Relaxed structures from a DFT study of H on N's site in Si2CN4 (Aea2)

They can include metastable forms and reference structures, such as a clean host or a free molecule. Learned potentials proposed many of the starting structures, and made any amorphous part.

A periodic cell (C12HN47Si24, charge +2), relaxed in r2SCAN:
84
Lattice="10.9346 0 0 5.4673 -6.963 -7.2743 5.4673 6.963 -7.2743" pbc="T T T"
C 16.337 0.011 -14.277
N 13.698 -1.306 -12.015
C 13.613 -0.103 -11.972
C 19.155 0.019 -11.852
N 13.48 1.096 -11.921
N 19.281 -1.183 -11.826
N 19.033 1.218 -11.82
Si 7.637 -4.151 -9.682
Si 13.183 -4.194 -9.677
Si 10.451 -2.842 -9.684
Si 15.825 -2.734 -9.745
Si 11.483 2.782 -9.689
Si 16.976 2.837 -9.743
Si 14.208 4.115 -9.713
Si 8.763 4.163 -9.688
C 16.279 0.071 -9.515
N 16.584 1.23 -9.523
N 15.96 -1.087 -9.418
C 10.891 -0.025 -9.384
N 11.124 1.157 -9.391
N 10.622 -1.203 -9.303
N 7.552 3.148 -8.958
N 13.008 3.147 -8.951
N 10.278 3.79 -8.953
N 15.749 3.777 -8.957
N 11.679 -3.792 -8.939
N 17.163 -3.457 -8.923
N 8.975 -3.356 -8.939
N 14.382 -3.198 -8.948
Si 11.552 -4.16 -7.264
Si 6.327 -2.953 -7.3
Si 8.836 -2.973 -7.292
Si 14.206 -2.736 -7.298
N 7.668 -1.517 -7.253
Si 7.682 2.699 -7.312
Si 13.159 2.838 -7.267
Si 15.881 3.963 -7.285
Si 10.406 4.137 -7.275
H 6.438 -6.182 -7.158
C 7.746 -0.253 -7.237
N 7.825 0.932 -7.158
N 13.636 -1.161 -7.111
C 13.621 0.043 -7.052
N 5.483 5.732 -7.093
C 5.96 6.777 -7.109
N 11.118 -5.767 -6.962
N 10.585 5.799 -6.983
N 13.595 1.246 -6.933
N 7.559 -3.865 -6.53
N 13.079 -3.795 -6.525
N 10.329 -3.121 -6.529
N 15.789 -2.844 -6.498
N 6.19 3.098 -6.516
N 11.667 3.239 -6.521
N 8.925 3.577 -6.532
N 14.387 3.835 -6.516
Si 11.499 2.834 -4.86
Si 8.73 4.045 -4.88
Si 7.674 -4.225 -4.845
Si 13.188 -4.125 -4.846
Si 4.982 -2.756 -4.756
Si 10.413 -2.793 -4.833
Si 6.007 2.787 -4.808
Si 14.224 4.167 -4.817
C 10.882 0.03 -4.626
N 11.086 1.216 -4.649
N 10.646 -1.152 -4.549
C 5.475 0.006 -4.462
N 5.497 1.207 -4.549
N 5.454 -1.194 -4.319
N 6.16 -3.847 -4.108
N 11.672 -3.721 -4.118
N 8.909 -3.255 -4.104
N 3.45 -3.137 -4.095
N 7.548 3.07 -4.095
N 13.021 3.149 -4.093
N 4.838 3.844 -4.106
N 10.266 3.807 -4.12
N 8.4 -1.229 -2.156
C 2.566 -0.009 -2.159
C 8.238 -0.035 -2.158
N 2.879 -1.172 -2.142
N 2.176 1.14 -2.068
N 8.086 1.158 -2.084

A periodic cell (C12HN47Si24, charge +1, atomic moments summing to 0.5 μB), relaxed in r2SCAN:
84
Lattice="10.9346 0 0 5.4673 -6.963 -7.2743 5.4673 6.963 -7.2743" pbc="T T T"
C 16.411 -0.001 -14.318
C 10.761 0.145 -13.937
H 10.41 0.592 -13.003
N 13.822 -1.222 -11.921
C 13.648 -0.032 -11.924
C 19.124 0.035 -11.896
N 13.446 1.158 -11.878
N 19.059 1.24 -11.935
N 19.243 -1.163 -11.82
Si 7.688 -4.168 -9.743
Si 13.139 -4.133 -9.723
Si 10.401 -2.803 -9.709
Si 15.868 -2.798 -9.75
Si 11.477 2.823 -9.707
Si 16.926 2.822 -9.725
Si 8.731 4.144 -9.71
Si 14.204 4.174 -9.736
N 16.333 -1.2 -9.463
C 16.397 0.008 -9.491
N 16.461 1.214 -9.461
N 10.754 -1.183 -9.4
C 10.94 0.007 -9.442
N 11.123 1.198 -9.426
N 11.618 -3.788 -8.978
N 17.078 -3.817 -8.992
N 8.878 -3.184 -8.973
N 14.352 -3.128 -8.988
N 7.522 3.135 -8.986
N 13 3.2 -8.976
N 10.256 3.798 -8.977
N 15.738 3.857 -8.979
Si 11.475 -4.147 -7.3
Si 6.029 -4.043 -7.327
Si 8.743 -2.822 -7.299
Si 14.196 -2.78 -7.311
Si 7.656 2.808 -7.303
Si 13.164 2.858 -7.299
Si 10.409 4.144 -7.298
Si 15.87 4.217 -7.314
N 16.209 5.988 -7.098
N 11.157 -5.777 -7.009
N 8.311 -1.219 -7.004
N 13.964 -1.138 -7.011
C 8.107 -0.028 -7.035
C 13.77 0.055 -7.042
N 7.877 1.157 -7.006
N 13.595 1.248 -7.012
N 10.732 5.776 -7.013
N 7.519 -3.836 -6.551
N 12.977 -3.724 -6.551
N 10.245 -3.191 -6.553
N 11.643 3.189 -6.556
N 8.905 3.727 -6.556
N 14.36 3.892 -6.557
N 15.698 -3.257 -6.534
N 6.169 3.314 -6.547
Si 7.668 -4.172 -4.852
Si 13.143 -4.104 -4.879
Si 4.948 -2.801 -4.856
Si 10.401 -2.821 -4.879
Si 11.479 2.81 -4.886
Si 5.98 2.859 -4.884
Si 8.735 4.112 -4.889
Si 14.191 4.19 -4.859
N 5.381 -1.179 -4.712
C 5.463 0.028 -4.732
C 10.939 -0.005 -4.654
N 5.543 1.232 -4.714
N 10.758 -1.196 -4.625
N 11.119 1.186 -4.623
N 6.15 -3.792 -4.119
N 11.624 -3.785 -4.127
N 8.889 -3.197 -4.127
N 3.423 -3.131 -4.123
N 7.507 3.16 -4.13
N 12.994 3.179 -4.134
N 4.781 3.84 -4.121
N 10.251 3.773 -4.136
N 8.353 -1.169 -2.215
C 2.713 -0.019 -2.186
C 8.22 0.029 -2.212
N 2.575 1.178 -2.186
N 2.842 -1.215 -2.116
N 8.095 1.226 -2.136

A periodic cell (C12HN47Si24, charge +1, atomic moments summing to 0.5 μB), relaxed in r2SCAN:
84
Lattice="10.9346 0 0 5.4673 -6.963 -7.2743 5.4673 6.963 -7.2743" pbc="T T T"
C 16.437 -0.007 -14.314
C 10.851 -0.086 -13.805
N 13.481 1.179 -11.959
N 13.845 -1.202 -11.863
N 19.275 -1.199 -11.853
C 13.676 -0.011 -11.93
C 19.156 0.001 -11.895
N 19.055 1.202 -11.889
Si 7.705 -4.159 -9.711
Si 13.166 -4.147 -9.713
Si 10.437 -2.817 -9.712
Si 15.879 -2.792 -9.732
Si 11.487 2.813 -9.707
Si 16.96 2.815 -9.719
Si 8.754 4.143 -9.705
Si 14.214 4.152 -9.715
C 10.971 -0.006 -9.46
C 16.412 0.013 -9.469
N 10.819 -1.201 -9.423
N 16.29 -1.187 -9.443
N 11.124 1.189 -9.437
N 16.53 1.211 -9.428
N 11.646 -3.804 -8.97
N 17.109 -3.766 -8.977
N 8.916 -3.18 -8.97
N 14.374 -3.155 -8.969
N 7.538 3.163 -8.964
N 13.008 3.174 -8.965
N 10.272 3.787 -8.965
N 15.746 3.81 -8.97
Si 11.493 -4.158 -7.291
Si 6.061 -3.972 -7.304
Si 8.796 -2.796 -7.301
Si 14.197 -2.802 -7.295
Si 7.696 2.821 -7.288
Si 13.146 2.817 -7.288
Si 10.43 4.144 -7.289
Si 15.863 4.075 -7.298
N 11.126 -5.775 -7.002
N 8.413 -1.181 -7.03
N 13.865 -1.181 -7.001
C 8.211 0.007 -7.042
C 13.711 0.014 -7.037
N 7.997 1.192 -6.992
N 13.566 1.209 -7.008
N 10.813 5.762 -7.013
N 16.196 5.822 -7.024
H 5.63 -5.898 -6.742
N 13.007 -3.788 -6.543
N 7.555 -3.745 -6.532
N 10.287 -3.176 -6.539
N 15.718 -3.175 -6.523
N 6.186 3.229 -6.529
N 11.637 3.162 -6.537
N 8.912 3.786 -6.544
N 14.364 3.806 -6.535
Si 7.695 -4.14 -4.854
Si 13.169 -4.141 -4.864
Si 10.436 -2.824 -4.862
Si 6.019 2.83 -4.851
Si 11.485 2.803 -4.862
Si 8.756 4.137 -4.868
Si 4.958 -2.803 -4.834
Si 14.207 4.146 -4.845
N 5.373 -1.188 -4.615
N 10.802 -1.204 -4.58
C 5.487 0.013 -4.647
C 10.951 -0.009 -4.613
N 5.6 1.212 -4.628
N 11.097 1.188 -4.58
N 6.175 -3.794 -4.115
N 11.649 -3.801 -4.118
N 3.439 -3.157 -4.11
N 8.918 -3.189 -4.109
N 13.008 3.149 -4.112
N 7.541 3.167 -4.116
N 4.805 3.813 -4.12
N 10.273 3.789 -4.121
N 8.38 -1.191 -2.16
C 2.728 -0.008 -2.163
C 8.244 0.007 -2.195
N 8.119 1.205 -2.157
N 2.899 -1.2 -2.149
N 2.541 1.183 -2.099

A periodic cell (C12HN47Si24), relaxed in r2SCAN:
84
Lattice="10.9346 0 0 5.4673 -6.963 -7.2743 5.4673 6.963 -7.2743" pbc="T T T"
C 16.394 0.02 -14.35
C 11.186 -0.415 -13.378
N 13.836 -1.169 -11.894
N 19.269 -1.191 -11.874
C 13.714 0.03 -11.895
C 19.122 0.006 -11.921
N 18.964 1.201 -11.906
N 13.616 1.231 -11.825
Si 7.661 -4.13 -9.741
Si 13.152 -4.108 -9.73
Si 10.403 -2.808 -9.743
Si 15.871 -2.77 -9.747
Si 11.47 2.824 -9.733
Si 16.928 2.853 -9.734
Si 8.729 4.158 -9.731
Si 14.196 4.188 -9.729
N 10.746 -1.176 -9.487
N 16.234 -1.141 -9.51
C 10.934 0.014 -9.489
C 16.372 0.053 -9.505
N 11.119 1.204 -9.42
N 16.503 1.25 -9.434
N 11.632 -3.757 -8.989
N 17.103 -3.704 -9
N 8.9 -3.191 -8.987
N 14.362 -3.131 -8.983
N 7.514 3.18 -8.984
N 12.983 3.207 -8.985
N 10.248 3.797 -8.988
N 15.725 3.849 -8.979
Si 5.992 -4.122 -7.334
Si 11.474 -4.123 -7.314
Si 8.724 -2.835 -7.311
Si 14.205 -2.795 -7.302
Si 7.679 2.799 -7.314
Si 13.119 2.832 -7.312
Si 15.859 4.08 -7.292
Si 10.388 4.167 -7.311
H 5.621 -5.551 -7.22
N 11.111 -5.752 -7.061
C 8.215 -0.014 -7.086
C 13.656 0.019 -7.066
N 8.102 1.186 -7.069
N 8.325 -1.214 -7.043
N 13.82 -1.174 -7.031
N 13.495 1.213 -7.037
N 10.742 5.793 -7.031
N 5.345 5.708 -6.845
N 7.514 -3.812 -6.555
N 12.986 -3.769 -6.559
N 10.245 -3.169 -6.564
N 15.721 -3.147 -6.554
N 6.148 3.115 -6.566
N 11.609 3.199 -6.565
N 8.871 3.798 -6.564
N 14.341 3.792 -6.556
Si 7.685 -4.14 -4.872
Si 13.134 -4.132 -4.883
Si 4.941 -2.815 -4.875
Si 10.401 -2.793 -4.891
Si 6.005 2.805 -4.872
Si 11.456 2.837 -4.888
Si 8.73 4.17 -4.889
Si 14.193 4.154 -4.876
C 10.929 0.024 -4.656
N 5.339 -1.2 -4.574
N 10.795 -1.173 -4.639
C 5.49 -0.006 -4.595
N 5.644 1.19 -4.552
N 11.062 1.221 -4.616
N 6.152 -3.807 -4.141
N 11.617 -3.762 -4.135
N 3.419 -3.169 -4.132
N 8.884 -3.127 -4.132
N 7.517 3.199 -4.136
N 12.979 3.173 -4.147
N 4.782 3.785 -4.145
N 10.247 3.815 -4.144
N 2.863 -1.189 -2.171
N 8.36 -1.155 -2.164
C 2.69 0.004 -2.212
C 8.222 0.042 -2.202
N 2.511 1.196 -2.193
N 8.083 1.238 -2.176

A periodic cell (C12HN47Si24), relaxed in r2SCAN:
84
Lattice="10.9346 0 0 5.4673 -6.963 -7.2743 5.4673 6.963 -7.2743" pbc="T T T"
C 16.367 0.006 -14.299
C 19.113 0.013 -11.88
N 18.961 1.208 -11.873
N 13.83 -1.196 -11.789
N 19.269 -1.181 -11.825
C 13.653 -0.003 -11.838
N 13.488 1.19 -11.801
Si 7.631 -4.146 -9.692
Si 13.105 -4.14 -9.684
Si 10.367 -2.819 -9.689
Si 15.838 -2.826 -9.696
Si 11.421 2.816 -9.688
Si 16.905 2.799 -9.703
Si 8.686 4.148 -9.687
Si 14.165 4.15 -9.692
C 16.382 -0.013 -9.464
N 10.73 -1.193 -9.42
N 16.228 -1.207 -9.437
C 10.899 0 -9.436
N 11.068 1.193 -9.388
N 16.541 1.18 -9.428
N 11.586 -3.786 -8.939
N 17.052 -3.787 -8.944
N 8.853 -3.184 -8.939
N 14.322 -3.168 -8.939
N 7.474 3.17 -8.934
N 12.934 3.199 -8.944
N 15.674 3.745 -8.945
N 10.201 3.784 -8.94
Si 5.935 -4.124 -7.257
Si 11.436 -4.14 -7.262
Si 8.686 -2.84 -7.261
Si 14.156 -2.777 -7.269
Si 7.643 2.787 -7.261
Si 13.094 2.849 -7.269
Si 15.838 4.041 -7.271
Si 10.354 4.155 -7.265
N 11.082 -5.766 -6.988
H 5.508 -5.505 -7.027
N 8.292 -1.221 -6.983
N 13.732 -1.158 -7.037
C 8.185 -0.022 -7.031
C 13.626 0.042 -7.038
N 8.083 1.18 -7.018
N 13.522 1.243 -6.979
N 5.499 5.659 -7.046
N 10.727 5.777 -7.001
C 6.401 6.416 -6.928
N 7.471 -3.811 -6.514
N 12.95 -3.76 -6.518
N 10.207 -3.184 -6.517
N 15.675 -3.096 -6.516
N 6.103 3.069 -6.514
N 11.579 3.189 -6.519
N 8.836 3.791 -6.516
N 14.314 3.831 -6.519
Si 7.625 -4.163 -4.837
Si 13.1 -4.133 -4.847
Si 4.895 -2.804 -4.829
Si 10.356 -2.821 -4.841
Si 5.967 2.796 -4.817
Si 11.435 2.816 -4.845
Si 8.697 4.147 -4.836
Si 14.167 4.16 -4.83
N 10.739 -1.199 -4.576
C 10.911 -0.006 -4.612
N 11.085 1.186 -4.591
N 5.291 -1.197 -4.506
C 5.437 -0.003 -4.525
N 5.585 1.193 -4.474
N 6.101 -3.806 -4.096
N 11.579 -3.79 -4.099
N 3.377 -3.168 -4.09
N 8.837 -3.173 -4.093
N 7.483 3.174 -4.088
N 12.949 3.183 -4.097
N 4.753 3.793 -4.098
N 10.21 3.768 -4.093
C 2.692 -0.001 -2.186
C 8.199 0.01 -2.163
N 2.545 1.194 -2.176
N 2.841 -1.196 -2.147
N 8.379 -1.183 -2.123
N 8.026 1.202 -2.14

A periodic cell (C12HN47Si24, charge -1, atomic moments summing to 0.5 μB), relaxed in r2SCAN:
84
Lattice="10.9346 0 0 5.4673 -6.963 -7.2743 5.4673 6.963 -7.2743" pbc="T T T"
C 16.441 -0.012 -14.299
H 20.75 0.795 -13.696
N 13.885 -1.247 -11.899
C 13.701 -0.058 -11.853
N 18.957 1.225 -11.853
C 19.157 0.037 -11.824
N 19.351 -1.15 -11.73
N 13.529 1.13 -11.73
Si 7.696 -4.181 -9.702
Si 13.158 -4.138 -9.69
Si 15.943 -2.863 -9.667
Si 10.409 -2.822 -9.668
Si 11.552 2.805 -9.667
Si 16.942 2.859 -9.663
Si 8.799 4.119 -9.688
Si 14.261 4.168 -9.702
C 16.44 -0.002 -9.458
N 10.767 -1.195 -9.375
N 16.363 -1.214 -9.435
C 10.98 -0.009 -9.41
N 11.191 1.178 -9.377
N 16.516 1.209 -9.436
N 14.387 -3.163 -8.951
N 7.568 3.147 -8.954
N 17.102 -3.93 -8.942
N 11.642 -3.782 -8.935
N 8.888 -3.197 -8.933
N 13.072 3.178 -8.932
N 10.316 3.762 -8.936
N 15.791 3.929 -8.941
Si 5.96 -4.583 -7.279
Si 11.48 -4.137 -7.259
Si 8.671 -2.892 -7.25
Si 14.28 -2.842 -7.259
Si 7.669 2.827 -7.262
Si 10.477 4.111 -7.26
Si 16.006 4.603 -7.289
Si 13.294 2.881 -7.247
N 5.509 6.214 -7.239
C 5.272 -6.386 -6.971
N 11.157 -5.781 -6.995
N 8.253 -1.254 -6.97
N 14.053 -1.164 -6.991
C 8.079 -0.054 -7.012
C 13.868 0.035 -7.009
N 7.887 1.143 -7.002
N 13.697 1.235 -6.973
N 10.79 5.759 -6.996
N 7.521 -3.987 -6.539
N 12.982 -3.719 -6.509
N 15.742 -3.416 -6.523
N 10.23 -3.198 -6.523
N 11.731 3.181 -6.521
N 6.211 3.4 -6.528
N 8.978 3.685 -6.513
N 14.445 3.97 -6.535
Si 5.006 -2.878 -4.893
Si 10.408 -2.827 -4.851
Si 6.013 2.867 -4.901
Si 7.698 -4.226 -4.841
Si 13.16 -4.103 -4.836
N 5.394 -1.214 -4.763
C 5.506 -0.006 -4.778
N 5.616 1.202 -4.762
Si 11.542 2.817 -4.849
Si 8.785 4.086 -4.847
Si 14.258 4.205 -4.843
N 10.736 -1.185 -4.631
C 10.97 -0.003 -4.644
N 11.201 1.179 -4.613
N 6.205 -3.81 -4.072
N 11.651 -3.751 -4.08
N 3.482 -3.168 -4.098
N 8.91 -3.219 -4.101
N 7.538 3.146 -4.1
N 13.046 3.196 -4.101
N 4.818 3.8 -4.072
N 10.3 3.752 -4.084
N 8.304 -1.187 -2.246
C 2.817 -0.029 -2.188
C 8.192 0.01 -2.204
N 2.673 1.167 -2.205
N 2.992 -1.219 -2.127
N 8.045 1.204 -2.12

A periodic cell (C12HN47Si24, charge -1, atomic moments summing to 0.5 μB), relaxed in r2SCAN:
84
Lattice="10.9346 0 0 5.4673 -6.963 -7.2743 5.4673 6.963 -7.2743" pbc="T T T"
C 16.403 -0.03 -14.291
H 20.82 0.774 -13.532
N 13.839 -1.255 -11.898
C 13.666 -0.065 -11.852
C 19.113 0.025 -11.813
N 18.89 1.208 -11.843
N 19.333 -1.158 -11.719
N 13.506 1.125 -11.73
Si 7.654 -4.193 -9.695
Si 13.13 -4.155 -9.687
Si 15.899 -2.868 -9.66
Si 10.377 -2.85 -9.662
Si 11.512 2.78 -9.661
Si 16.895 2.855 -9.658
Si 8.76 4.104 -9.68
Si 14.21 4.155 -9.691
C 16.398 -0.008 -9.451
N 10.747 -1.227 -9.36
N 16.324 -1.221 -9.429
C 10.946 -0.038 -9.404
N 11.145 1.151 -9.381
N 16.473 1.203 -9.428
N 17.057 -3.938 -8.938
N 11.606 -3.82 -8.933
N 8.854 -3.215 -8.927
N 14.345 -3.165 -8.944
N 7.52 3.141 -8.949
N 13.031 3.151 -8.922
N 10.276 3.737 -8.931
N 15.745 3.923 -8.934
Si 5.918 -4.592 -7.277
Si 11.439 -4.155 -7.252
Si 14.236 -2.854 -7.25
Si 7.629 2.818 -7.259
Si 10.434 4.092 -7.256
Si 15.965 4.592 -7.283
N 5.46 6.209 -7.252
Si 8.632 -2.904 -7.246
Si 13.253 2.867 -7.236
N 11.118 -5.799 -6.98
N 8.218 -1.263 -6.973
N 14.013 -1.177 -6.973
C 8.042 -0.063 -7.013
C 13.83 0.023 -6.991
N 7.848 1.134 -7.004
N 13.66 1.223 -6.954
N 10.751 5.741 -6.995
C 5.26 -6.397 -6.931
N 7.477 -3.991 -6.533
N 12.939 -3.736 -6.503
N 15.704 -3.429 -6.515
N 10.19 -3.209 -6.516
N 11.689 3.167 -6.514
N 6.17 3.388 -6.523
N 8.936 3.673 -6.505
N 14.403 3.959 -6.528
Si 4.965 -2.895 -4.884
Si 5.972 2.851 -4.897
Si 7.659 -4.232 -4.835
Si 13.116 -4.116 -4.829
Si 10.364 -2.834 -4.844
N 5.354 -1.231 -4.75
C 5.471 -0.024 -4.77
N 5.587 1.183 -4.759
Si 11.501 2.806 -4.842
Si 8.743 4.078 -4.84
Si 14.219 4.192 -4.835
N 10.684 -1.191 -4.628
C 10.925 -0.011 -4.636
N 11.162 1.17 -4.6
N 6.162 -3.831 -4.066
N 11.609 -3.754 -4.073
N 3.441 -3.186 -4.09
N 8.867 -3.223 -4.094
N 7.496 3.136 -4.095
N 13.003 3.191 -4.092
N 10.261 3.745 -4.078
N 4.778 3.778 -4.066
N 8.227 -1.209 -2.217
C 2.773 -0.044 -2.183
C 8.162 -0.006 -2.198
N 2.609 1.15 -2.196
N 2.968 -1.231 -2.127
N 8.072 1.196 -2.14

A periodic cell (C12HN47Si24, charge -2), relaxed in r2SCAN:
84
Lattice="10.9346 0 0 5.4673 -6.963 -7.2743 5.4673 6.963 -7.2743" pbc="T T T"
C 16.442 0.022 -14.259
N 19.258 -1.207 -11.854
C 13.662 0.005 -11.88
C 19.186 -0.002 -11.879
N 13.478 1.196 -11.892
N 13.843 -1.19 -11.808
N 19.102 1.202 -11.84
Si 7.722 -4.094 -9.652
Si 10.484 -2.805 -9.666
Si 16.996 2.798 -9.69
Si 11.506 2.856 -9.699
Si 8.785 4.189 -9.686
Si 14.23 4.184 -9.687
Si 13.212 -4.319 -9.64
Si 15.923 -2.86 -9.649
C 10.994 0.023 -9.471
N 11.062 1.229 -9.468
N 10.923 -1.181 -9.416
N 16.242 -1.206 -9.407
C 16.482 -0.029 -9.449
N 16.733 1.152 -9.438
N 15.753 3.707 -8.957
N 11.666 -3.823 -8.934
N 17.157 -3.783 -8.926
N 14.393 -3.2 -8.949
N 8.945 -3.093 -8.929
N 13.02 3.145 -8.938
N 7.566 3.223 -8.938
N 10.293 3.821 -8.923
Si 11.519 -4.133 -7.254
Si 14.274 -2.847 -7.274
Si 13.152 2.79 -7.263
Si 15.802 4.242 -7.327
H 14.998 -6.073 -7.196
Si 6.036 -4.41 -7.207
Si 8.791 -2.732 -7.244
Si 7.67 2.93 -7.247
Si 10.45 4.164 -7.241
N 15.662 5.927 -7.208
N 13.818 -1.226 -7.034
N 8.53 -1.056 -7.038
C 13.645 -0.037 -7.048
C 8.218 0.108 -7.016
N 13.453 1.154 -7.001
N 10.852 5.785 -6.977
N 11.086 -5.742 -6.912
N 7.905 1.276 -6.946
N 13.041 -3.801 -6.508
N 7.579 -3.663 -6.507
N 10.329 -3.114 -6.518
N 15.775 -3.133 -6.524
N 11.647 3.173 -6.495
N 6.192 3.44 -6.507
N 14.379 3.706 -6.484
N 8.935 3.823 -6.49
Si 7.712 -4.102 -4.871
Si 4.988 -2.764 -4.875
Si 6.036 2.899 -4.863
Si 13.216 -4.137 -4.836
Si 10.46 -2.832 -4.823
N 5.552 1.277 -4.795
Si 11.507 2.817 -4.811
Si 8.761 4.141 -4.79
Si 14.233 4.133 -4.83
C 5.447 0.077 -4.701
N 5.301 -1.116 -4.587
C 10.995 -0.014 -4.568
N 11.132 1.185 -4.568
N 10.872 -1.213 -4.519
N 11.69 -3.813 -4.094
N 6.207 -3.715 -4.087
N 8.963 -3.221 -4.082
N 3.477 -3.141 -4.082
N 7.557 3.127 -4.07
N 13.031 3.164 -4.074
N 4.823 3.835 -4.07
N 10.292 3.789 -4.073
N 8.325 -1.209 -2.257
C 2.838 0.055 -2.159
N 2.944 -1.149 -2.132
N 2.743 1.255 -2.129
N 8.075 1.094 -1.999
C 8.583 -0.075 -1.665
C 9.504 -0.085 -0.422

A periodic cell (C12HN47Si24, charge -2), relaxed in r2SCAN:
84
Lattice="10.9346 0 0 5.4673 -6.963 -7.2743 5.4673 6.963 -7.2743" pbc="T T T"
C 16.414 0.006 -14.35
C 10.008 -0.202 -13.243
H 10.548 0.76 -13.247
C 19.676 -0.154 -12.362
N 19.238 1.058 -12.092
N 19.166 -1.275 -11.895
N 13.841 -1.157 -11.853
C 13.682 0.039 -11.928
N 13.517 1.231 -11.938
Si 7.681 -4.116 -9.693
Si 13.168 -4.128 -9.715
Si 10.427 -2.821 -9.736
Si 15.917 -2.783 -9.69
Si 11.49 2.834 -9.735
Si 16.956 2.859 -9.684
Si 14.231 4.149 -9.699
Si 8.766 4.154 -9.742
N 10.859 -1.192 -9.537
N 16.133 -1.111 -9.462
C 10.961 0.009 -9.548
N 11.075 1.209 -9.502
C 16.348 0.071 -9.42
N 16.519 1.266 -9.3
N 11.654 -3.771 -8.967
N 17.146 -3.692 -8.963
N 8.931 -3.153 -8.96
N 14.393 -3.191 -8.964
N 13.012 3.146 -8.97
N 7.542 3.224 -8.953
N 10.278 3.797 -8.962
N 15.76 3.907 -8.928
Si 6.018 -4.38 -7.279
Si 11.495 -4.14 -7.288
Si 14.242 -2.889 -7.266
Si 8.787 -2.758 -7.285
Si 13.109 2.732 -7.296
Si 7.674 2.899 -7.278
Si 10.438 4.152 -7.284
Si 15.806 4.216 -7.206
N 11.014 -5.754 -7.08
N 8.563 -1.08 -7.097
C 13.563 -0.1 -7.08
C 8.278 0.09 -7.073
N 13.306 1.076 -7.105
N 13.787 -1.278 -7.001
N 8.005 1.265 -6.989
N 10.861 5.766 -7.032
N 15.95 5.834 -6.708
N 13.011 -3.861 -6.551
N 7.557 -3.643 -6.53
N 15.756 -3.157 -6.548
N 10.312 -3.142 -6.531
N 11.612 3.146 -6.53
N 6.182 3.296 -6.524
N 14.353 3.583 -6.527
N 8.914 3.842 -6.534
Si 13.258 -4.36 -4.886
Si 7.711 -4.079 -4.901
Si 4.943 -2.829 -4.892
Si 6.023 2.838 -4.874
Si 14.173 4.114 -4.876
Si 8.764 4.185 -4.851
Si 10.503 -2.865 -4.841
Si 11.469 2.802 -4.839
C 5.482 0 -4.667
N 5.713 1.185 -4.714
N 5.252 -1.179 -4.571
C 10.952 -0.027 -4.602
N 10.994 1.181 -4.602
N 10.896 -1.232 -4.544
N 11.696 -3.883 -4.111
N 6.207 -3.732 -4.116
N 3.452 -3.238 -4.113
N 8.965 -3.188 -4.091
N 13.005 3.07 -4.118
N 7.543 3.199 -4.117
N 4.779 3.73 -4.11
N 10.276 3.821 -4.105
N 2.965 -1.166 -2.232
N 8.273 -1.209 -2.198
C 2.776 0.026 -2.191
C 8.166 -0.007 -2.222
N 8.03 1.19 -2.194
N 2.596 1.215 -2.092

A periodic cell (C12HN47Si24, charge +1, atomic moments summing to 0.5 μB), relaxed in r2SCAN:
84
Lattice="10.9346 0 0 5.4673 -6.963 -7.2743 5.4673 6.963 -7.2743" pbc="T T T"
C 16.456 -0.009 -14.294
C 21.488 0.201 -14.195
H 20.643 0.717 -13.728
N 19.089 1.228 -11.956
N 13.843 -1.24 -11.914
C 13.685 -0.048 -11.894
C 19.182 0.029 -11.856
N 13.509 1.145 -11.819
N 19.327 -1.163 -11.745
Si 7.73 -4.179 -9.716
Si 13.187 -4.142 -9.692
Si 10.445 -2.815 -9.678
Si 15.915 -2.803 -9.722
Si 11.524 2.807 -9.674
Si 16.967 2.82 -9.698
Si 8.777 4.13 -9.685
Si 14.243 4.166 -9.712
C 16.442 0.005 -9.469
N 10.787 -1.195 -9.369
N 16.385 -1.204 -9.444
C 10.988 -0.006 -9.406
N 11.186 1.182 -9.379
N 16.5 1.211 -9.438
N 11.665 -3.8 -8.951
N 17.122 -3.826 -8.961
N 14.396 -3.128 -8.963
N 7.563 3.129 -8.958
N 15.78 3.859 -8.953
N 8.923 -3.203 -8.943
N 13.045 3.195 -8.943
N 10.298 3.78 -8.946
Si 11.517 -4.153 -7.273
Si 6.075 -4.06 -7.296
Si 8.782 -2.839 -7.271
Si 14.24 -2.779 -7.286
Si 7.698 2.796 -7.277
Si 13.215 2.861 -7.265
Si 10.454 4.133 -7.269
Si 15.917 4.218 -7.288
N 16.25 6.003 -7.145
N 11.203 -5.785 -6.982
N 8.33 -1.239 -6.977
N 14.015 -1.136 -6.983
C 8.139 -0.045 -7.011
C 13.825 0.058 -7.01
N 7.92 1.142 -6.986
N 13.657 1.252 -6.976
N 10.779 5.767 -6.994
N 7.568 -3.866 -6.521
N 13.019 -3.721 -6.528
N 15.738 -3.273 -6.508
N 10.288 -3.197 -6.526
N 11.691 3.184 -6.525
N 6.211 3.309 -6.517
N 8.951 3.71 -6.53
N 14.405 3.904 -6.521
Si 13.182 -4.107 -4.857
Si 10.441 -2.827 -4.854
Si 6.025 2.841 -4.855
Si 11.526 2.805 -4.857
Si 8.776 4.098 -4.864
Si 7.714 -4.194 -4.82
Si 4.997 -2.825 -4.828
Si 14.243 4.187 -4.819
N 5.42 -1.199 -4.683
C 5.508 0.007 -4.707
N 5.595 1.211 -4.694
N 10.779 -1.198 -4.601
C 10.982 -0.01 -4.628
N 11.182 1.177 -4.594
N 6.198 -3.813 -4.086
N 11.669 -3.786 -4.099
N 8.932 -3.209 -4.1
N 3.468 -3.15 -4.096
N 7.555 3.137 -4.102
N 13.038 3.179 -4.105
N 4.829 3.819 -4.088
N 10.293 3.765 -4.108
N 8.381 -1.174 -2.214
C 2.758 -0.032 -2.166
C 8.264 0.023 -2.188
N 2.607 1.164 -2.17
N 2.9 -1.226 -2.094
N 8.163 1.223 -2.079
